Relaxed structures: Sc4PdNi3

Films of Sc4PdNi3 with (10-10) faces were cut to different thicknesses. Each has the bulk's composition, and bare surfaces. Indices refer to the conventional cell of the ordered crystal (R-3m). On the cubic axes of the simpler crystal in which Ni and Pd aren't told apart, (10-10) is of the type {211}. The in-plane lattice was held at the bulk's, and all atoms relaxed.

The (10-10) surface of Sc4PdNi3 (R-3m), 3.9 Å film, relaxed in r2SCAN:
24
Lattice="4.5067 0 0 0 22.0885 0 0 0 15.5821" pbc="T T F"
Sc 2.253 3.618 6.27
Sc 2.253 10.254 6.399
Sc 2.253 15.372 6.378
Ni 2.253 7.775 6.641
Pd 2.253 18.518 6.707
Sc 2.253 21.247 6.727
Sc 0 6.504 7.062
Ni 2.253 12.984 7.095
Ni 0 9.181 7.506
Ni 2.253 5.581 7.712
Sc 0 17.44 7.71
Pd 0 3.681 7.791
Ni 0 14.726 7.791
Ni 2.253 1.782 7.87
Sc 0 12.012 7.872
Ni 0 20.27 8.077
Sc 0 0.859 8.52
Ni 2.253 16.467 8.487
Sc 2.253 8.205 8.856
Pd 2.253 10.933 8.875
Ni 2.253 21.676 8.942
Sc 2.253 14.079 9.204
Sc 2.253 19.197 9.183
Sc 2.253 3.745 9.312

The (10-10) surface of Sc4PdNi3 (R-3m), 3.9 Å film, relaxed in PBEsol:
24
Lattice="4.471 0 0 0 21.9076 0 0 0 15.5821" pbc="T T F"
Sc 2.235 3.678 6.266
Sc 2.235 10.156 6.394
Sc 2.235 15.288 6.398
Ni 2.235 7.698 6.66
Pd 2.235 18.364 6.739
Sc 2.235 21.06 6.709
Sc 0 6.459 7.09
Ni 2.235 12.887 7.057
Ni 0 9.115 7.526
Sc 0 17.297 7.734
Ni 2.235 1.77 7.783
Pd 0 3.651 7.791
Ni 2.235 5.532 7.799
Sc 0 11.913 7.849
Ni 0 14.605 7.791
Ni 0 20.095 8.056
Sc 0 0.844 8.492
Ni 2.235 16.324 8.525
Pd 2.235 10.846 8.843
Sc 2.235 8.15 8.873
Ni 2.235 21.512 8.923
Sc 2.235 13.922 9.184
Sc 2.235 19.054 9.188
Sc 2.235 3.625 9.316

The (10-10) surface of Sc4PdNi3 (R-3m), 5.2 Å film, relaxed in r2SCAN:
32
Lattice="4.5067 0 0 0 22.0885 0 0 0 16.8732" pbc="T T F"
Sc 2.253 4.536 6.467
Sc 2.253 9.896 6.639
Sc 2.253 15.347 6.6
Sc 2.253 21.11 6.562
Pd 2.253 18.281 6.702
Ni 2.253 1.829 6.89
Ni 2.253 7.26 6.882
Ni 2.253 12.709 6.875
Sc 0 6.622 7.599
Sc 0 12.055 7.646
Sc 0 1.006 7.659
Sc 0 17.475 7.74
Pd 0 3.782 7.771
Ni 0 9.286 8.045
Ni 0 14.799 8.007
Ni 0 20.453 7.974
Ni 2.253 5.44 8.828
Ni 2.253 16.361 8.899
Ni 2.253 22.015 8.866
Pd 2.253 10.944 9.102
Sc 2.253 19.339 9.133
Sc 2.253 2.671 9.227
Sc 2.253 13.719 9.214
Sc 2.253 8.104 9.274
Ni 0 2.017 9.998
Ni 0 7.465 9.991
Ni 0 12.896 9.983
Sc 0 4.83 10.234
Pd 0 18.533 10.171
Sc 0 15.704 10.311
Sc 0 21.467 10.273
Sc 0 10.19 10.407

The (10-10) surface of Sc4PdNi3 (R-3m), 5.2 Å film, relaxed in PBEsol:
32
Lattice="4.471 0 0 0 21.9076 0 0 0 16.8732" pbc="T T F"
Sc 2.235 4.495 6.473
Sc 2.235 9.82 6.647
Sc 2.235 15.237 6.612
Sc 2.235 20.935 6.56
Pd 2.235 18.147 6.717
Ni 2.235 1.826 6.899
Ni 2.235 7.212 6.887
Ni 2.235 12.622 6.89
Sc 0 6.557 7.616
Sc 0 0.988 7.663
Sc 0 11.953 7.659
Sc 0 17.333 7.744
Pd 0 3.746 7.778
Ni 0 14.684 8.019
Ni 0 20.27 7.97
Ni 0 9.219 8.053
Ni 2.235 5.386 8.82
Ni 2.235 16.243 8.903
Ni 2.235 21.829 8.854
Pd 2.235 10.859 9.095
Sc 2.235 19.18 9.13
Sc 2.235 2.652 9.214
Sc 2.235 13.617 9.21
Sc 2.235 8.048 9.257
Ni 0 1.983 9.983
Ni 0 7.393 9.986
Ni 0 12.779 9.974
Sc 0 4.785 10.226
Pd 0 18.365 10.157
Sc 0 15.578 10.313
Sc 0 21.276 10.261
Sc 0 10.11 10.401

The (10-10) surface of Sc4PdNi3 (R-3m), 6.5 Å film, relaxed in r2SCAN:
40
Lattice="4.5067 0 0 0 22.0885 0 0 0 18.1642" pbc="T T F"
Sc 2.253 9.953 6.515
Sc 2.253 15.417 6.491
Sc 2.253 21.199 6.535
Sc 2.253 4.595 6.556
Pd 2.253 18.285 6.589
Ni 2.253 7.27 6.843
Ni 2.253 12.74 6.755
Ni 2.253 1.817 6.899
Sc 0 12.04 7.656
Sc 0 17.442 7.697
Sc 0 0.964 7.792
Sc 0 6.59 7.759
Pd 0 3.798 7.883
Ni 0 9.329 7.938
Ni 0 14.818 7.876
Ni 0 20.424 7.853
Sc 2.253 13.815 9.04
Ni 2.253 16.5 9.044
Sc 2.253 19.353 8.985
Ni 2.253 0 9.082
Ni 2.253 5.589 9.12
Sc 2.253 8.274 9.124
Pd 2.253 11.044 9.082
Sc 2.253 2.736 9.179
Ni 0 12.759 10.226
Ni 0 1.665 10.311
Ni 0 7.271 10.288
Pd 0 18.291 10.281
Sc 0 15.498 10.405
Sc 0 21.125 10.372
Sc 0 4.646 10.467
Sc 0 10.048 10.509
Ni 2.253 14.818 11.321
Ni 2.253 20.271 11.265
Ni 2.253 9.348 11.409
Sc 2.253 0.889 11.63
Pd 2.253 3.804 11.575
Sc 2.253 12.136 11.649
Sc 2.253 17.493 11.608
Sc 2.253 6.671 11.673

The (10-10) surface of Sc4PdNi3 (R-3m), 6.5 Å film, relaxed in PBEsol:
40
Lattice="4.471 0 0 0 21.9076 0 0 0 18.1642" pbc="T T F"
Sc 2.235 9.877 6.535
Sc 2.235 15.305 6.521
Sc 2.235 4.55 6.561
Pd 2.235 18.15 6.616
Sc 2.235 21.019 6.551
Ni 2.235 7.213 6.842
Ni 2.235 12.649 6.777
Ni 2.235 1.802 6.903
Sc 0 11.947 7.673
Sc 0 17.307 7.72
Sc 0 0.95 7.799
Sc 0 6.532 7.758
Pd 0 3.759 7.876
Ni 0 9.262 7.948
Ni 0 14.702 7.899
Ni 0 20.239 7.864
Sc 2.235 19.195 8.998
Ni 2.235 0 9.082
Ni 2.235 5.53 9.103
Sc 2.235 8.2 9.113
Pd 2.235 10.954 9.082
Sc 2.235 13.707 9.051
Ni 2.235 16.377 9.061
Sc 2.235 2.712 9.166
Ni 0 12.646 10.216
Ni 0 1.669 10.3
Ni 0 7.205 10.266
Pd 0 18.149 10.288
Sc 0 4.6 10.444
Sc 0 15.375 10.406
Sc 0 20.958 10.365
Sc 0 9.96 10.491
Ni 2.235 14.695 11.323
Ni 2.235 20.106 11.261
Ni 2.235 9.259 11.387
Pd 2.235 3.757 11.549
Sc 2.235 0.889 11.613
Sc 2.235 6.602 11.643
Sc 2.235 12.03 11.629
Sc 2.235 17.357 11.603
